Mg2TlAl (F-43m)

This crystal was derived from Mg2TlIn (F-43m; itself made from NaTl by substitution) by replacing In by Al.

Our DFT code relaxed the cell in r2SCAN, with our DFT code's soft PAW datasets, plane waves to 500 eV, Gaussian smearing of 0.1 eV. A copy was also relaxed with PBE (VASP) and the machine-learned potential PET-OMat-S.

Computing times, on virtual CPUs of a shared Intel Xeon (Granite Rapids) server
Method | k-points | One run
r2SCAN (our DFT code) | 9×9×9 | 23 s on 1 CPU
r2SCAN (VASP) | 9×9×9 | not given
PBE (VASP) | 9×9×9 | not given
rSCAN (VASP) | 9×9×9 | not given
PET-OMat-S | n/a | under 1 s on 1 CPU
One run is the wall time to compute the 4-atom cell from scratch, at fixed geometry with those k-points, plus any analysis of its bands, orbitals and charges, which differs between methods.

A machine-learned potential finds that this structure, once disturbed, distorts and gains at least 61 meV per atom. The density of states is a broadened average over interpolated bands, and can be 20% or more from the value at the Fermi level itself. The Fermi velocity is from interpolated bands, which at times puts it 10 to 20% too low.

Property | r2SCAN | PBE | PET-OMat-S
Formation energy (eV/atom) | 0.177 | 0.136 | 0.115
Volume per atom (Å³) | 22.33 | 23.05 | 22.74
Density of states at E_F (states/eV per atom) | 0.41 | 0.42 | n/a
Highest phonon at Γ (cm⁻¹) | n/a | 196 | 202
Mean Fermi velocity (10⁵ m/s) | 8.9 | 9.1 | n/a

It has no band gap in r2SCAN. With 12×12×12 k-points in place of 9×9×9, r2SCAN gives a mean Fermi velocity of 10.2 × 10⁵ m/s.

At 0 K, PBE finds no imaginary vibration at the zone centre, though PET-OMat-S finds almost no stiffness against one strain. In r2SCAN it is unstable against its elements.

The crystal is cubic (F-43m). Its primitive cell in JSON:
{"lattice_angstrom": [[0.0, 3.5481, 3.5481], [3.5481, 0.0, 3.5481], [3.5481, 3.5481, 0.0]], "species": ["Mg", "Mg", "Al", "Tl"], "fractional": [[0.0, 0.0, 0.0], [0.75, 0.75, 0.75], [0.25, 0.25, 0.25], [0.5, 0.5, 0.5]]}